Relaxed structures: PbSn3S4

In PbSn3S4, one S atom in 16 (site 3 of 4) was replaced by Cl or Br. All runs used one cell of 32 atoms, in which the atoms and the lattice relaxed.

PbSn3S4 (Pm), relaxed in rVV10 (our DFT code):
{"group": "Pm", "cell": {"a": 6.453, "b": 4.163, "c": 8.264, "beta": 110.51}, "sites": [["Pb", "1a", 0.0047, 0, 0.0083], ["S", "1a", 0.3209, 0, 0.8438], ["S", "1a", 0.8216, 0, 0.3467], ["S", "1b", 0.2804, 0.5, 0.2192], ["S", "1b", 0.7748, 0.5, 0.7097], ["Sn", "1a", 0.5215, 0, 0.505], ["Sn", "1b", 0.0638, 0.5, 0.5459], ["Sn", "1b", 0.5508, 0.5, 0.0441]]}

PbSn3S4 (Pm), relaxed in LDA (SIESTA):
{"group": "Pm", "cell": {"a": 6.145, "b": 4.071, "c": 8.047, "beta": 111.27}, "sites": [["Pb", "1a", 0.9892, 0, 0.9973], ["S", "1a", 0.3262, 0, 0.842], ["S", "1a", 0.8233, 0, 0.3444], ["S", "1b", 0.2781, 0.5, 0.2221], ["S", "1b", 0.7707, 0.5, 0.7096], ["Sn", "1a", 0.5026, 0, 0.4954], ["Sn", "1b", 0.0801, 0.5, 0.5557], ["Sn", "1b", 0.5682, 0.5, 0.0562]]}

Cl substituting for S (site 3 of 4) in PbSn3S4 (Pm), 1 in 16, relaxed in r2SCAN+rVV10 (our DFT code):
32
Lattice="3.3959 0 7.9205 -6.2946 7.9888 -0.0859 -6.2946 -7.9888 -0.0859" pbc="T T T"
Pb -6.354 0.048 -0.053
Pb -6.354 3.946 -0.053
Pb -6.351 -3.938 0.009
Pb -0.057 -0.057 0.095
Sn -9.225 -1.998 0.191
Sn -9.28 1.997 0.171
Sn -2.93 -1.997 0.277
Sn -2.957 1.997 0.383
S -5.166 -5.992 1.6
S -5.101 -2.031 1.694
S -5.195 1.997 1.66
S -5.101 6.025 1.694
S -8.413 0.013 2.673
S -2.118 -4.007 2.759
S -2.118 0.019 2.765
S -2.118 3.976 2.765
Sn -4.562 -3.824 3.702
Sn -4.562 7.819 3.702
Sn -4.465 0.021 3.936
Sn -4.465 3.973 3.936
Sn -7.327 1.997 4.047
Sn -7.459 -1.996 4.242
Sn -1.165 -1.998 4.328
Sn -1.105 1.997 4.319
S -3.487 -1.994 5.477
S -3.487 5.988 5.477
Cl -3.371 -5.992 5.586
S -3.432 1.997 5.561
S -6.755 -0.024 6.587
S -0.46 -3.97 6.673
S -0.457 -0.01 6.723
S -0.457 4.004 6.723

Cl substituting for S (site 3 of 4) in PbSn3S4 (Pm), 1 in 16, relaxed in rVV10 (our DFT code):
32
Lattice="3.5336 0 7.8386 -6.5068 8.2776 -0.1035 -6.5068 -8.2776 -0.1035" pbc="T T T"
Pb -6.517 0.038 -0.067
Pb -6.517 4.1 -0.067
Pb -6.515 -4.079 0.009
Sn -9.535 -2.068 0.137
Pb -0.008 -0.06 0.113
Sn -9.602 2.069 0.121
Sn -3.028 -2.071 0.24
Sn -3.073 2.069 0.357
S -5.337 -6.208 1.612
S -5.271 -2.104 1.694
S -5.389 2.069 1.685
S -5.271 6.243 1.694
S -8.707 0.021 2.575
S -2.2 -4.16 2.678
S -2.196 0.02 2.672
S -2.196 4.119 2.672
Sn -11.174 -0.146 3.593
Sn -4.668 -3.993 3.697
Sn -4.586 0.009 3.887
Sn -7.576 2.069 3.937
Sn -4.586 4.13 3.887
Sn -7.732 -2.068 4.144
Sn -1.226 -2.071 4.248
Sn -1.167 2.069 4.238
S -3.586 -2.073 5.473
S -3.531 2.069 5.537
S -3.586 6.212 5.473
Cl -3.521 -6.208 5.564
S -6.969 -0.018 6.445
S -0.462 -4.121 6.549
S -0.454 -0.013 6.597
S -0.454 4.151 6.597

Cl substituting for S (site 3 of 4) in PbSn3S4 (Pm), 1 in 16, relaxed in LDA (SIESTA):
32
Lattice="3.3777 0 7.6509 -6.2168 7.9892 -0.1019 -6.2168 -7.9892 -0.1019" pbc="T T T"
Pb -6.272 0.028 -0.097
Pb -6.272 3.966 -0.097
Pb -6.28 -3.945 -0.029
Pb -0.063 -0.049 0.072
Sn -9.055 -1.993 0.199
Sn -9.092 1.997 0.198
Sn -2.839 -2.001 0.301
Sn -2.852 1.997 0.411
S -5.113 -5.992 1.617
S -5.09 -2.01 1.645
S -5.09 6.004 1.645
S -5.147 1.997 1.659
S -8.303 0.015 2.478
S -2.086 -4.009 2.58
S -2.073 0.003 2.571
S -2.073 3.992 2.571
Sn -4.534 -3.891 3.612
Sn -4.534 7.885 3.612
Sn -4.453 -0.005 3.752
Sn -4.453 3.999 3.752
Sn -7.172 1.997 3.913
Sn -7.317 -1.977 4.096
Sn -1.101 -2.018 4.198
Sn -1.062 1.997 4.19
Cl -3.407 -5.992 5.375
S -3.452 -2.004 5.355
S -3.43 1.997 5.376
S -3.452 5.999 5.355
S -6.626 -0.003 6.256
S -0.409 -3.991 6.358
S -0.382 0.001 6.396
S -0.382 3.993 6.396

Br substituting for S (site 3 of 4) in PbSn3S4 (Pm), 1 in 16, relaxed in r2SCAN+rVV10 (our DFT code):
32
Lattice="3.4264 0 7.9811 -6.3027 7.9905 -0.1075 -6.3027 -7.9905 -0.1075" pbc="T T T"
Pb -6.368 0.044 -0.066
Pb -6.368 3.952 -0.066
Pb -6.35 -3.914 0.045
Sn -9.235 -2.008 0.141
Sn -9.301 1.998 0.119
Sn -2.932 -1.987 0.248
Pb -0.047 -0.082 0.152
Sn -2.983 1.998 0.368
S -5.166 -5.993 1.6
S -5.241 1.998 1.646
S -5.087 -1.996 1.692
S -5.087 5.991 1.692
S -8.407 -0.007 2.633
S -2.104 -3.989 2.741
S -2.105 0.023 2.793
S -2.105 3.972 2.793
Sn -4.554 -3.802 3.697
Sn -4.554 7.797 3.697
Sn -7.26 1.998 3.921
Sn -4.442 0.016 3.982
Sn -4.442 3.979 3.982
Sn -7.456 -1.997 4.232
Sn -1.153 -1.998 4.34
Sn -1.083 1.998 4.339
S -3.476 -1.998 5.494
S -3.476 5.993 5.494
Br -3.436 -5.993 5.639
S -3.408 1.998 5.593
S -6.741 -0.037 6.62
S -0.438 -3.958 6.728
S -0.443 -0.002 6.762
S -0.443 3.997 6.762

Br substituting for S (site 3 of 4) in PbSn3S4 (Pm), 1 in 16, relaxed in rVV10 (our DFT code):
32
Lattice="3.5526 0 7.8912 -6.5134 8.2917 -0.1155 -6.5134 -8.2917 -0.1155" pbc="T T T"
Pb -6.528 0.043 -0.081
Pb -6.528 4.103 -0.081
Pb -6.503 -4.046 0.049
Pb -6.503 8.192 0.049
Sn -9.535 -2.083 0.101
Sn -9.627 2.073 0.091
Sn -3.022 -2.062 0.216
Sn -3.098 2.073 0.358
S -5.346 -6.219 1.61
S -5.249 -2.06 1.696
S -5.431 2.073 1.68
S -5.249 6.206 1.696
S -8.708 0.006 2.56
S -2.194 -4.152 2.676
S -2.186 0.029 2.697
S -2.186 4.117 2.697
Sn -4.669 -3.956 3.688
Sn -4.669 8.102 3.688
Sn -4.571 0.016 3.924
Sn -7.541 2.073 3.865
Sn -4.571 4.13 3.924
Sn -7.735 -2.074 4.152
Sn -1.221 -2.072 4.267
Sn -1.149 2.073 4.255
S -3.582 -2.073 5.488
S -3.582 6.219 5.488
Br -3.594 -6.219 5.633
S -3.511 2.073 5.566
S -6.96 -0.034 6.483
S -0.447 -4.112 6.598
S -0.448 -0.008 6.637
S -0.448 4.154 6.637

Br substituting for S (site 3 of 4) in PbSn3S4 (Pm), 1 in 16, relaxed in LDA (SIESTA):
32
Lattice="3.3909 0 7.6914 -6.2253 8.0022 -0.1088 -6.2253 -8.0022 -0.1088" pbc="T T T"
Pb -6.274 -3.911 0.012
Pb -0.049 -0.09 0.121
Sn -9.06 -2.005 0.169
Sn -9.118 2.001 0.18
Sn -2.835 -1.997 0.278
Sn -2.871 2.001 0.417
S -5.124 -6.002 1.623
S -5.072 -1.967 1.649
S -5.072 5.968 1.649
S -5.171 2.001 1.657
S -8.312 0.002 2.47
S -2.086 -4.003 2.579
S -2.067 0.008 2.598
S -2.067 3.993 2.598
Sn -4.545 -3.857 3.597
Sn -4.545 7.858 3.597
Sn -4.448 0 3.779
Sn -4.448 4.001 3.779
Sn -7.151 2.001 3.855
Sn -7.331 -1.984 4.11
Sn -1.105 -2.017 4.219
Sn -1.049 2.001 4.204
Br -3.461 -6.002 5.437
S -3.455 -2.007 5.375
S -3.418 2.001 5.398
S -3.455 6.008 5.375
S -6.625 -0.016 6.295
S -0.4 -3.986 6.403
S -0.38 0.003 6.425
S -0.38 3.998 6.425
Pb -2.893 0.035 7.577
Pb -2.893 3.967 7.577
